Relaxed structures: MgCo4Ga3

Films of MgCo4Ga3 with (11-20) faces were cut to different thicknesses. Each has the bulk's composition, and bare surfaces. Indices refer to the conventional cell of the ordered crystal (R-3m). On the cubic axes of the simpler crystal in which Mg and Ga aren't told apart, (11-20) is of the type {110}. The in-plane lattice was held at the bulk's, and all atoms relaxed.

MgCo4Ga3 (R-3m), relaxed in PBEsol:
{"group": "R-3m", "cell": {"a": 4.047, "c": 19.829}, "sites": [["Co", "6c", 0, 0, 0.1285], ["Co", "6c", 0, 0, 0.3789], ["Ga", "3b", 0, 0, 0.5], ["Ga", "6c", 0, 0, 0.2531], ["Mg", "3a", 0, 0, 0]]}

The (11-20) surface of MgCo4Ga3 (R-3m), 4.0 Å film, spin-polarized, relaxed in PBEsol:
16
Lattice="7.0105 0 0 -2.3367 6.6094 0 0 0 15.0238" pbc="T T F"
Mg -1.168 3.305 5.787
Ga 3.505 0 6.247
Ga 1.198 1.683 6.259
Ga 3.475 4.927 6.259
Co 3.411 2.523 6.743
Co 1.263 4.087 6.743
Co 6.032 0.707 6.917
Co -1.358 5.902 6.917
Co -0.19 2.598 8.107
Co 4.863 4.012 8.107
Co 2.431 0.782 8.281
Co 2.243 5.827 8.281
Ga 4.644 1.622 8.765
Ga 2.337 3.305 8.777
Ga 0.03 4.988 8.765
Mg 0 0 9.237

The (11-20) surface of MgCo4Ga3 (R-3m), 4.0 Å film, spin-polarized, relaxed in r2SCAN (doubtful):
16
Lattice="7.0206 -0.0004 0 -2.3404 6.6199 0 0 0 15.0238" pbc="T T F"
Mg -1.17 3.31 5.764
Ga 1.208 1.719 6.234
Ga 3.472 4.901 6.234
Ga 3.51 0 6.291
Co 3.505 2.451 6.67
Co 1.175 4.169 6.67
Co 6.028 0.695 6.896
Co -1.348 5.924 6.896
Co -0.178 2.614 8.128
Co 4.858 4.005 8.128
Co 2.346 0.859 8.354
Co 2.335 5.761 8.354
Ga 2.34 3.31 8.733
Ga 4.642 1.591 8.79
Ga 0.038 5.029 8.79
Mg 0 0 9.26

The (11-20) surface of MgCo4Ga3 (R-3m), 6.1 Å film, spin-polarized, relaxed in PBEsol:
24
Lattice="7.0105 0 0 -2.3367 6.6094 0 0 0 17.0476" pbc="T T F"
Mg -1.168 3.305 6.112
Ga 3.505 0 6.358
Co 5.798 0.738 6.547
Ga 1.089 1.677 6.459
Ga 3.585 4.932 6.459
Co -1.124 5.872 6.547
Co 3.413 2.432 6.643
Co 1.261 4.178 6.643
Mg 0 0 8.524
Co 2.42 0.84 8.524
Ga 4.76 1.635 8.524
Co -0.012 2.57 8.524
Ga 2.337 3.305 8.524
Co 4.686 4.039 8.524
Ga -0.086 4.974 8.524
Co 2.254 5.77 8.524
Co 3.413 2.432 10.404
Co 1.261 4.178 10.404
Co 5.798 0.738 10.501
Co -1.124 5.872 10.501
Ga 1.089 1.677 10.588
Ga 3.585 4.932 10.588
Ga 3.505 0 10.689
Mg -1.168 3.305 10.935

The (11-20) surface of MgCo4Ga3 (R-3m), 6.1 Å film, spin-polarized, relaxed in r2SCAN (doubtful):
24
Lattice="7.0206 -0.0004 0 -2.3404 6.6199 0 0 0 17.0476" pbc="T T F"
Mg -1.17 3.31 6.125
Ga 3.51 0 6.246
Co 5.779 0.683 6.481
Ga 1.028 1.737 6.466
Ga 3.652 4.883 6.466
Co -1.099 5.937 6.481
Co 3.4 2.378 6.592
Co 1.28 4.242 6.592
Mg 0 0 8.524
Co 2.414 0.851 8.524
Ga 4.782 1.633 8.524
Co -0.017 2.601 8.524
Ga 2.34 3.31 8.524
Co 4.697 4.018 8.524
Ga -0.102 4.986 8.524
Co 2.266 5.769 8.524
Co 3.4 2.378 10.455
Co 1.28 4.242 10.455
Co 5.779 0.683 10.566
Ga 1.028 1.737 10.581
Ga 3.652 4.883 10.581
Co -1.099 5.937 10.566
Ga 3.51 0 10.801
Mg -1.17 3.31 10.922

The (11-20) surface of MgCo4Ga3 (R-3m), 8.1 Å film, relaxed in PBEsol:
32
Lattice="7.0105 0 0 -2.3367 6.6094 0 0 0 19.0714" pbc="T T F"
Mg -1.168 3.305 6.068
Ga 3.505 0 6.359
Ga 1.108 1.652 6.399
Ga 3.566 4.958 6.399
Co 5.803 0.747 6.587
Co -1.129 5.862 6.587
Co 3.402 2.445 6.678
Co 1.272 4.164 6.678
Co 0.036 2.536 8.422
Co 4.638 4.074 8.422
Co 2.393 0.858 8.525
Ga 4.756 1.64 8.55
Ga -0.083 4.969 8.55
Co 2.281 5.752 8.525
Mg 0 0 8.586
Ga 2.337 3.305 8.609
Ga 3.505 0 10.462
Ga 1.086 1.664 10.522
Co 3.45 2.447 10.546
Mg -1.168 3.305 10.486
Co 1.224 4.163 10.546
Ga 3.588 4.945 10.522
Co 5.807 0.769 10.649
Co -1.133 5.84 10.649
Co 2.44 0.86 12.393
Co 2.234 5.75 12.393
Co 0.039 2.557 12.485
Co 4.634 4.052 12.485
Ga 4.734 1.653 12.672
Ga 2.337 3.305 12.713
Ga -0.061 4.956 12.672
Mg 0 0 13.004

The (11-20) surface of MgCo4Ga3 (R-3m), 8.1 Å film, relaxed in r2SCAN:
32
Lattice="7.0206 -0.0004 0 -2.3404 6.6199 0 0 0 19.0714" pbc="T T F"
Mg -1.17 3.31 6.128
Ga 3.51 0 6.377
Ga 1.101 1.664 6.41
Ga 3.579 4.956 6.41
Co 5.81 0.739 6.567
Co -1.13 5.88 6.567
Co 3.402 2.447 6.663
Co 1.278 4.172 6.663
Co 2.387 0.857 8.54
Ga 4.759 1.649 8.526
Co 0.037 2.53 8.457
Co 4.643 4.09 8.457
Ga -0.079 4.97 8.526
Co 2.293 5.763 8.54
Mg 0 0 8.565
Ga 2.34 3.31 8.595
Ga 3.51 0 10.476
Ga 1.091 1.661 10.546
Co 3.463 2.453 10.532
Mg -1.17 3.31 10.507
Co 1.217 4.167 10.532
Ga 3.589 4.959 10.546
Co 5.813 0.78 10.614
Co -1.133 5.84 10.614
Co 2.448 0.862 12.409
Co 2.232 5.757 12.409
Co 0.04 2.57 12.504
Co 4.64 4.049 12.504
Ga 4.75 1.646 12.661
Ga 2.34 3.31 12.695
Ga -0.07 4.974 12.661
Mg 0 0 12.944

The (11-20) surface of MgCo4Ga3 (R-3m), 10.1 Å film, relaxed in PBEsol:
40
Lattice="7.0105 0 0 -2.3367 6.6094 0 0 0 21.0952" pbc="T T F"
Mg -1.168 3.305 6.089
Ga 3.505 0 6.374
Ga 1.106 1.656 6.42
Ga 3.567 4.953 6.42
Co 5.805 0.742 6.566
Co -1.131 5.868 6.566
Co 3.39 2.454 6.669
Co 1.284 4.155 6.669
Ga 4.747 1.656 8.503
Co 0.032 2.531 8.458
Co 4.642 4.079 8.458
Ga -0.073 4.954 8.503
Mg 0 0 8.553
Co 2.404 0.847 8.561
Ga 2.337 3.305 8.607
Co 2.27 5.762 8.561
Ga 3.505 0 10.548
Co 5.758 0.801 10.548
Ga 1.082 1.655 10.548
Co 3.465 2.434 10.548
Mg -1.168 3.305 10.548
Co 1.209 4.175 10.548
Ga 3.591 4.954 10.548
Co -1.084 5.808 10.548
Mg 0 0 12.542
Co 2.404 0.847 12.534
Ga 2.337 3.305 12.488
Co 2.27 5.762 12.534
Ga 4.747 1.656 12.592
Co 0.032 2.531 12.638
Co 4.642 4.079 12.638
Ga -0.073 4.954 12.592
Co 3.39 2.454 14.426
Co 1.284 4.155 14.426
Co 5.805 0.742 14.529
Co -1.131 5.868 14.529
Ga 3.505 0 14.721
Ga 1.106 1.656 14.675
Ga 3.567 4.953 14.675
Mg -1.168 3.305 15.006

The (11-20) surface of MgCo4Ga3 (R-3m), 10.1 Å film, relaxed in r2SCAN:
40
Lattice="7.0206 -0.0004 0 -2.3404 6.6199 0 0 0 21.0952" pbc="T T F"
Mg -1.17 3.31 6.128
Ga 3.51 0 6.381
Ga 1.1 1.664 6.417
Ga 3.58 4.956 6.417
Co 5.811 0.739 6.556
Co -1.13 5.88 6.556
Co 3.392 2.455 6.656
Co 1.288 4.164 6.656
Mg 0 0 8.544
Ga 4.751 1.66 8.494
Co 0.033 2.529 8.468
Co 4.647 4.091 8.468
Ga -0.071 4.96 8.494
Co 2.399 0.847 8.561
Ga 2.34 3.31 8.598
Co 2.281 5.772 8.561
Ga 3.51 0 10.548
Co 5.773 0.806 10.548
Ga 1.088 1.654 10.548
Co 3.474 2.443 10.548
Mg -1.17 3.31 10.548
Co 1.206 4.177 10.548
Ga 3.592 4.965 10.548
Co -1.093 5.814 10.548
Co 2.399 0.847 12.534
Ga 2.34 3.31 12.497
Co 2.281 5.772 12.534
Mg 0 0 12.551
Ga 4.751 1.66 12.601
Co 0.033 2.529 12.627
Co 4.647 4.091 12.627
Ga -0.071 4.96 12.601
Co 3.392 2.455 14.439
Co 1.288 4.164 14.439
Co 5.811 0.739 14.539
Co -1.13 5.88 14.539
Ga 3.51 0 14.714
Ga 1.1 1.664 14.678
Ga 3.58 4.956 14.678
Mg -1.17 3.31 14.967
